V9Fe3Ga4 (Pm)

The starting structure is Materials Project mp-1216513.

VASP relaxed the atoms and the lattice in PBE, with PBE PAW potentials (V_pv, Fe_pv, Ga_d), a 520 eV cutoff, Gaussian smearing of 0.1 eV and 6×6×3 k-points along the computed cell's own vectors. The spins are collinear and spin–orbit coupling is left out, so no moment has an orbital part. An atom's moment is the part within a sphere round it, so the atoms' moments needn't add up to the cell's.

Computing times, on virtual CPUs of a shared server
Method | k-points | Work | Runs | Total CPU time
PBE (VASP) | 6×6×3 | 1 cell of 16 atoms, relaxed | 5 | 7.1 h
A total includes any relaxation, mostly from another method's geometry, and further runs for band edges, spin states, other properties or references, whose cells and meshes can differ.

The PBE formation energy is against the pure elements, each relaxed by the same method, and has no fitted corrections. In a test on known compounds, such values lay typically 0.05 eV per atom from measured enthalpies, and over 0.18 in one case of ten. It doesn't show whether the crystal is stable against other compounds.

The crystal is monoclinic (Pm). Its 16-atom cell in extended XYZ format, in Å:
16
Lattice="4.6945 0 -0.0106 0 4.6729 0 -0.0233 0 9.4204" pbc="T T T"
V 3.505 2.336 4.694
V 0.003 3.5 7.092
V 4.682 3.501 2.336
V 2.309 0 8.268
V 2.316 0 3.519
V 1.192 2.336 9.397
V 1.15 2.336 4.695
V 0.003 1.173 7.092
V 4.682 1.172 2.336
Fe 2.324 0 5.903
Fe 2.338 0 1.171
Fe 3.517 2.336 9.388
Ga 2.348 2.336 7.06
Ga 2.346 2.336 2.307
Ga 4.665 0 0.005
Ga 4.672 0 4.713

Spin moments in μB, in the same order of atoms:
PBE: 0.00 0.00 0.00 0.00 0.00 −0.01 0.00 0.00 0.00 0.00 0.02 0.02 0.00 0.00 0.00 0.00

Property | Method and value
Net spin moment of the 16-atom cell | PBE gives 0.01 μB
Formation energy | PBE gives −0.223 eV/atom
Volume | PBE gives 12.92 Å³ per atom

In PBE the state given has no atom with a moment of 0.1 μB or more, and no gap or one of under 0.1 eV. Its spins started with sizes of 2.5 μB on V and 3 μB on Fe. The crystal was first relaxed from a start with parallel spins, and two other patterns of signs were then tried at that geometry. Both ended with much the same moments as the first. An order that wasn't tried may lie lower. The relaxation kept the symmetry of the atoms and their starting spins. Any distortions of under 0.02 Å were then averaged out.